Relaxed structures: In2Ga3As3Sb2

In In2Ga3As3Sb2, one Sb atom in 6 (next to 1 Ga and 3 In) was replaced by Si or Ge. All runs used one cell of 30 atoms, in which the atoms and the lattice relaxed.

In2Ga3As3Sb2 (P1), relaxed in r2SCAN (VASP):
30
Lattice="-0.0001 -7.3845 -0.0004 -6.3996 -3.6924 -0.0003 -0.0004 2.4606 -17.5147" pbc="T T T"
As -2.133 -6.148 -16.66
As -4.267 -2.456 -16.66
As 0 -2.456 -16.659
In -2.134 -6.156 -14.045
In -4.267 -2.464 -14.045
In 0 -2.464 -14.045
Sb -4.267 -7.387 -12.818
Sb -2.134 -3.694 -12.818
Sb 0 -0.002 -12.818
Ga -4.267 -7.387 -10.144
Ga -2.133 -3.695 -10.143
Ga 0 -0.002 -10.143
As -4.266 -4.925 -9.458
As 0 -4.925 -9.458
As -2.133 -1.233 -9.458
Ga -4.266 -4.927 -6.984
Ga 0 -4.927 -6.984
Ga -2.133 -1.235 -6.983
As -2.133 -6.158 -6.28
As -4.266 -2.465 -6.28
As 0 -2.465 -6.28
Ga -2.134 -6.154 -3.829
Ga -4.267 -2.462 -3.829
Ga -0.001 -2.462 -3.828
Sb -4.267 -7.384 -2.903
Sb -2.134 -3.692 -2.903
Sb -0.001 0 -2.903
In -4.266 -7.378 -0.079
In -2.133 -3.686 -0.079
In 0 0.006 -0.079

In2Ga3As3Sb2 (P1), relaxed in PBEsol (VASP):
30
Lattice="0 -7.3583 0.0002 -6.3761 -3.6792 0.0002 0.0001 2.4533 -17.4567" pbc="T T T"
As -2.126 -6.129 -16.605
As -4.251 -2.449 -16.605
As 0 -2.449 -16.605
In -2.125 -6.133 -13.998
In -4.251 -2.454 -13.998
In 0 -2.454 -13.998
Sb -4.251 -7.359 -12.773
Sb -2.125 -3.68 -12.773
Sb 0 -0.001 -12.773
Ga -4.251 -7.357 -10.11
Ga -2.126 -3.678 -10.11
Ga 0 0.001 -10.11
As -4.251 -4.904 -9.429
As 0 -4.904 -9.429
As -2.126 -1.225 -9.429
Ga -4.251 -4.907 -6.957
Ga 0 -4.907 -6.957
Ga -2.125 -1.228 -6.957
As -2.125 -6.134 -6.261
As -4.251 -2.455 -6.261
As 0 -2.455 -6.262
Ga -2.125 -6.132 -3.814
Ga -4.25 -2.453 -3.814
Ga 0 -2.453 -3.814
Sb -4.25 -7.358 -2.89
Sb -2.125 -3.679 -2.89
Sb 0 0.001 -2.89
In -4.251 -7.357 -0.08
In -2.126 -3.677 -0.08
In 0 0.002 -0.08

Si substituting for Sb (next to 1 Ga and 3 In) in In2Ga3As3Sb2 (P1), 1 in 6, relaxed in r2SCAN (VASP):
30
Lattice="0.0007 -7.3019 0.0103 -6.357 -3.6503 0.0048 -0.0013 2.4584 -17.3833" pbc="T T T"
As -6.357 -6.035 -16.452
As -2.12 -6.033 -16.463
As -4.24 -2.384 -16.456
In -2.118 -5.886 -13.844
In -4.079 -2.524 -13.838
In -0.158 -2.525 -13.838
Sb -4.233 -7.267 -12.754
Sb -0.007 0.034 -12.764
Si -2.12 -3.612 -12.694
Ga -2.12 -3.647 -10.284
Ga -4.238 -7.298 -10.121
Ga -0.002 0.003 -10.131
As -4.226 -4.853 -9.427
As -0.013 -4.853 -9.427
As -2.12 -1.224 -9.43
Ga -4.229 -4.864 -6.975
Ga -0.009 -4.865 -6.975
Ga -2.119 -1.226 -6.978
As -6.353 -6.078 -6.235
As -2.119 -6.085 -6.229
As -4.242 -2.427 -6.24
Ga -2.119 -6.096 -3.779
Ga -4.239 -2.444 -3.793
Ga 0 -2.444 -3.793
Sb -4.241 -7.299 -2.838
Sb -6.354 -3.648 -2.843
Sb -2.119 -3.643 -2.843
In -4.235 -7.28 -0.014
In -0.001 -7.28 -0.014
In -2.119 -3.643 -0.016

Si substituting for Sb (next to 1 Ga and 3 In) in In2Ga3As3Sb2 (P1), 1 in 6, relaxed in PBEsol (VASP):
30
Lattice="-0.0028 -7.2846 0.0136 -6.3557 -3.6447 0.0074 0.0026 2.4605 -17.3832" pbc="T T T"
As -2.117 -6.015 -16.46
As -4.236 -2.372 -16.454
As -6.351 -6.014 -16.445
In -2.122 -5.865 -13.843
In -4.075 -2.519 -13.838
In -0.164 -2.517 -13.836
Sb -0.003 0.04 -12.76
Sb -4.231 -7.248 -12.746
Si -2.117 -3.601 -12.673
Ga -2.119 -3.64 -10.255
Ga -4.239 -7.283 -10.103
Ga 0 0.003 -10.118
As -4.223 -4.84 -9.423
As -0.015 -4.839 -9.423
As -2.118 -1.222 -9.429
Ga -4.231 -4.849 -6.969
Ga -0.008 -4.847 -6.969
Ga -2.118 -1.216 -6.975
As -4.239 -2.414 -6.254
As -6.352 -6.057 -6.246
As -2.119 -6.062 -6.241
Ga -2.121 -6.084 -3.791
Ga -4.239 -2.441 -3.806
Ga -0.001 -2.44 -3.806
Sb -4.241 -7.276 -2.83
Sb -6.351 -3.635 -2.836
Sb -2.119 -3.628 -2.838
In -4.234 -7.267 -0.01
In -0.007 -7.263 -0.01
In -2.119 -3.641 -0.015

Ge substituting for Sb (next to 1 Ga and 3 In) in In2Ga3As3Sb2 (P1), 1 in 6, spin-polarized, relaxed in r2SCAN (VASP):
30
Lattice="-0.0001 -7.3282 0.0017 -6.3523 -3.6642 0.0008 -0.0001 2.4467 -17.4696" pbc="T T T"
As -6.352 -6.095 -16.57
As -2.118 -6.096 -16.569
As -4.236 -2.431 -16.57
In -4.092 -2.528 -13.952
In -0.143 -2.527 -13.952
In -2.118 -5.939 -13.949
Sb -4.235 -7.328 -12.816
Sb -0.001 0.001 -12.818
Ge -2.117 -3.66 -12.74
Ga -2.118 -3.663 -10.284
Ga -4.236 -7.331 -10.163
Ga 0 -0.003 -10.164
As -4.225 -4.883 -9.461
As -0.011 -4.882 -9.461
As -2.118 -1.233 -9.46
Ga -4.229 -4.89 -7.001
Ga -0.006 -4.89 -7.001
Ga -2.118 -1.233 -7
As -6.35 -6.112 -6.265
As -2.118 -6.115 -6.26
As -4.237 -2.448 -6.266
Ga -6.351 -6.099 -3.813
Ga -2.117 -6.099 -3.806
Ga -4.236 -2.435 -3.814
Sb -4.237 -7.322 -2.871
Sb -6.35 -3.658 -2.871
Sb -2.117 -3.653 -2.873
In -4.229 -7.319 -0.045
In -0.006 -7.319 -0.045
In -2.117 -3.665 -0.046

Ge substituting for Sb (next to 1 Ga and 3 In) in In2Ga3As3Sb2 (P1), 1 in 6, spin-polarized, relaxed in PBEsol (VASP):
30
Lattice="0.0001 -7.3079 0.0137 -6.3488 -3.6539 0.0069 0 2.4688 -17.3822" pbc="T T T"
As -6.345 -6.036 -16.47
As -2.116 -6.039 -16.48
As -4.237 -2.382 -16.478
In -2.116 -5.899 -13.869
In -4.09 -2.51 -13.867
In -0.141 -2.51 -13.866
Sb -0.006 0.034 -12.752
Sb -4.225 -7.275 -12.738
Ge -2.115 -3.612 -12.654
Ga -2.116 -3.65 -10.199
Ga -4.232 -7.303 -10.089
Ga 0 0.005 -10.103
As -4.223 -4.859 -9.407
As -0.009 -4.859 -9.407
As -2.116 -1.221 -9.413
Ga -2.116 -1.216 -6.955
Ga -4.229 -4.864 -6.949
Ga -0.004 -4.864 -6.949
As -6.348 -6.08 -6.24
As -2.116 -6.082 -6.236
As -4.234 -2.426 -6.247
Ga -2.117 -6.088 -3.779
Ga -4.232 -2.434 -3.793
Ga 0 -2.434 -3.792
Sb -6.346 -3.646 -2.854
Sb -2.116 -3.642 -2.853
Sb -4.235 -7.3 -2.847
In -4.227 -7.289 -0.034
In -0.006 -7.288 -0.034
In -2.117 -3.652 -0.036
